Crystal record: NdNi2Bi2 (P4/nmm)

The starting structure is Materials Project mp-976277.

VASP relaxed the atoms and the lattice in PBE, with PBE PAW potentials (Ni_pv, Nd_3, Bi), a 520 eV cutoff, Gaussian smearing of 0.1 eV and 6×6×3 k-points along the computed cell's own vectors. The spins are collinear and spin–orbit coupling is left out, so no moment has an orbital part. An atom's moment is the part within a sphere round it, so the atoms' moments needn't add up to the cell's.

Computing times, on virtual CPUs of a shared server
Method | k-points | Work | Runs | Total CPU time
PBE (VASP) | 6×6×3 | 1 cell of 10 atoms, relaxed | 6 | 2.3 h
A total includes any relaxation, mostly from another method's geometry, and further runs for band edges, spin states, other properties or references, whose cells and meshes can differ.

A machine-learned potential finds that the relaxed structure, once disturbed, distorts and gains about 7 meV per atom or more. The 4f electrons of Nd are frozen in the core, as in Nd³⁺, so no computed moment includes theirs. By Hund's rules the free ion has 3.27 μB, from spin and orbit together, and a crystal's field can lower that. The PBE formation energy is against the pure elements, each relaxed by the same method, and has no fitted corrections. In a test on known compounds, such values lay typically 0.05 eV per atom from measured enthalpies, and over 0.18 in one case of ten. It doesn't show whether the crystal is stable against other compounds.

The crystal is tetragonal, P4/nmm (No. 129, origin choice 1), with a = 4.647 Å, c = 10.201 Å. These and the sites are of the conventional cell, and the computed one has 10 atoms.

Element | Site | Position | Spin moment in PBE, without the 4f electrons of Nd (μB)
Ni | 2c | 1/2, 0, 0.3747 | 0.00
Ni | 2a | 0, 0, 0 | 0.00
Nd | 2c | 0, 1/2, 0.2298 | 0.00
Bi | 2c | 1/2, 0, 0.1249 | 0.00
Bi | 2b | 0, 0, 1/2 | 0.00

Net spin moment of the 10-atom cell, without the 4f electrons of Nd: PBE gives 0.00 μB
Formation energy: PBE gives −0.326 eV/atom
Volume: PBE gives 22.03 Å³ per atom

In PBE the state given has no atom with a moment of 0.1 μB or more, and no gap or one of under 0.1 eV. Its spins started with sizes of 1.5 μB on Ni. The crystal was first relaxed from a start with parallel spins, and two other patterns of signs were then tried at that geometry. Both ended with much the same moments as the first. An order that wasn't tried may lie lower. The relaxation kept the symmetry of the atoms and their starting spins. Any distortions of under 0.02 Å were then averaged out.